Relaxed structures: Bi2ScAlO6

In Bi2ScAlO6, every Bi atom was replaced by Y, In or Lu. Each began in the structure of Bi2ScAlO6, and the atoms and the lattice relaxed within its symmetry.

Y2ScAlO6 (P4/mmm), held on the lattice of Bi2ScAlO6, relaxed in PBE (VASP):
{"group": "P4/mmm", "cell": {"a": 3.968, "c": 7.783}, "sites": [["Al", "1b", 0, 0, 0.5], ["O", "2e", 0, 0.5, 0.5], ["O", "2f", 0, 0.5, 0], ["O", "2g", 0, 0, 0.2666], ["Sc", "1a", 0, 0, 0], ["Y", "2h", 0.5, 0.5, 0.2619]]}
